Relaxed structures: LuInSe2

In LuInSe2, every Se atom was replaced by S or Te. Each began in the structure of LuInSe2, and the atoms and the lattice relaxed within its symmetry.

LuInSe2 (R3m), relaxed in N12 (VASP):
{"group": "R3m", "cell": {"a": 3.979, "c": 23.424}, "sites": [["In", "3a", 0, 0, 0.1678], ["Lu", "3a", 0, 0, 0], ["Se", "3a", 0, 0, 0.4013], ["Se", "3a", 0, 0, 0.5992]]}

LuInS2 (R3m), relaxed in PBEsol (our DFT code):
{"group": "R3m", "cell": {"a": 3.809, "c": 22.443}, "sites": [["In", "3a", 0, 0, 0.8312], ["Lu", "3a", 0, 0, 0.9999], ["S", "3a", 0, 0, 0.4003], ["S", "3a", 0, 0, 0.6003]]}

LuInS2 (R3m), relaxed in N12 (VASP):
{"group": "R3m", "cell": {"a": 3.824, "c": 22.619}, "sites": [["In", "3a", 0, 0, 0.8309], ["Lu", "3a", 0, 0, 0.9999], ["S", "3a", 0, 0, 0.3992], ["S", "3a", 0, 0, 0.6018]]}

LuInS2 (R3m), relaxed in r2SCAN+rVV10+SOC (our DFT code):
{"group": "R3m", "cell": {"a": 3.84, "c": 22.659}, "sites": [["In", "3a", 0, 0, 0.1699], ["Lu", "3a", 0, 0, 0.0001], ["S", "3a", 0, 0, 0.3983], ["S", "3a", 0, 0, 0.5998]]}

LuInTe2 (R3m), relaxed in PBEsol (our DFT code):
{"group": "R3m", "cell": {"a": 4.222, "c": 24.399}, "sites": [["In", "3a", 0, 0, 0.1675], ["Lu", "3a", 0, 0, 0.9999], ["Te", "3a", 0, 0, 0.4056], ["Te", "3a", 0, 0, 0.5952]]}

LuInTe2 (R3m), relaxed in N12 (VASP):
{"group": "R3m", "cell": {"a": 4.234, "c": 24.66}, "sites": [["In", "3a", 0, 0, 0.1669], ["Lu", "3a", 0, 0, 0], ["Te", "3a", 0, 0, 0.4049], ["Te", "3a", 0, 0, 0.5964]]}

LuInTe2 (R3m), relaxed in r2SCAN+rVV10+SOC (our DFT code):
{"group": "R3m", "cell": {"a": 4.269, "c": 24.628}, "sites": [["In", "3a", 0, 0, 0.8323], ["Lu", "3a", 0, 0, 0.0001], ["Te", "3a", 0, 0, 0.4039], ["Te", "3a", 0, 0, 0.5955]]}

LuInS2 (R3m), held on the lattice of LuInSe2, relaxed in r2SCAN (our DFT code):
{"group": "R3m", "cell": {"a": 4.031, "c": 23.535}, "sites": [["In", "3a", 0, 0, 0.8179], ["Lu", "3a", 0, 0, 0], ["S", "3a", 0, 0, 0.4015], ["S", "3a", 0, 0, 0.6124]]}

LuInS2 (R3m), held on the lattice of LuInSe2, relaxed in PBEsol (our DFT code):
{"group": "R3m", "cell": {"a": 3.961, "c": 23.2}, "sites": [["In", "3a", 0, 0, 0.822], ["Lu", "3a", 0, 0, 0], ["S", "3a", 0, 0, 0.401], ["S", "3a", 0, 0, 0.6088]]}

LuInS2 (R3m), held on the lattice of LuInSe2, relaxed in N12 (VASP):
{"group": "R3m", "cell": {"a": 3.978, "c": 23.422}, "sites": [["In", "3a", 0, 0, 0.8193], ["Lu", "3a", 0, 0, 0.0001], ["S", "3a", 0, 0, 0.4007], ["S", "3a", 0, 0, 0.6116]]}

LuInS2 (R3m), held on the lattice of LuInSe2, relaxed in r2SCAN+rVV10+SOC (our DFT code):
{"group": "R3m", "cell": {"a": 3.994, "c": 23.403}, "sites": [["In", "3a", 0, 0, 0.82], ["Lu", "3a", 0, 0, 0], ["S", "3a", 0, 0, 0.4013], ["S", "3a", 0, 0, 0.6105]]}
